Relaxed structures: TaNbGa6

One point defect at a time was put into TaNbGa6: Ga vacancy (next to 8 Ga, 3 Nb and 1 Ta); H interstitial. The perfect cell has 24 atoms. Its lattice was held, and the atoms relaxed.

A neutral Ga vacancy (next to 8 Ga, 3 Nb and 1 Ta) in TaNbGa6 (C2/m), 24-atom cell, relaxed in PBE (GPAW):
23
Lattice="4.7901 -5.7489 0.0037 -4.7901 -5.7489 -0.0037 3.0726 0 -7.0232" pbc="T T T"
Ta -1.693 -5.749 -6.967
Ga 0.299 -7.745 -6.171
Ga 0.299 -3.753 -6.171
Ga 5.094 -5.749 -6.139
Ga 2.306 -9.558 -5.279
Ga 2.306 -1.94 -5.279
Ga 2.421 -5.749 -5.106
Ga -0.444 -5.749 -4.421
Ga 4.268 -7.584 -4.288
Ga 4.268 -3.913 -4.288
Nb 1.481 -7.725 -3.515
Nb -3.194 -5.749 -3.546
Nb 1.481 -3.772 -3.515
Ga -1.26 -7.63 -2.616
Ga -1.26 -3.868 -2.616
Ga 0.638 -9.669 -1.801
Ga 0.944 -5.749 -1.782
Ga 0.638 -1.829 -1.801
Ga 2.813 -7.564 -0.991
Ga 2.813 -3.933 -0.991
Ga -1.999 -5.749 -0.825
Ta -0.003 -7.637 -0.018
Ta -0.003 -3.861 -0.018

A neutral H interstitial in TaNbGa6 (C2/m), 24-atom cell, relaxed in PBE (GPAW):
25
Lattice="4.7901 -5.7489 0.0037 -4.7901 -5.7489 -0.0037 3.0726 0 -7.0232" pbc="T T T"
Ta 3.121 -7.628 -6.955
Ta -1.689 -5.706 -6.986
Ta 3.101 -3.802 -6.982
Ga 5.08 -5.73 -6.093
Ga 0.29 -3.778 -6.097
Ga 0.203 -7.628 -6.011
Ga 2.225 -1.879 -5.26
Ga 2.264 -9.55 -5.238
Ga 2.264 -5.707 -5.238
Ga -0.483 -5.656 -4.358
Ga 4.307 -3.852 -4.354
Ga 4.313 -7.628 -4.337
Nb 1.545 -7.628 -3.485
Nb -3.229 -5.711 -3.455
Nb 1.561 -3.797 -3.451
Ga -1.237 -7.628 -2.717
Ga 3.551 -5.742 -2.605
Ga -1.239 -3.766 -2.609
Ga 0.709 -9.527 -1.753
Ga 0.709 -5.729 -1.753
Ga 0.769 -1.879 -1.719
Ga 2.782 -7.628 -0.854
Ga -2.043 -5.599 -0.857
Ga 2.747 -3.908 -0.853
H -1.643 -7.628 -0.635
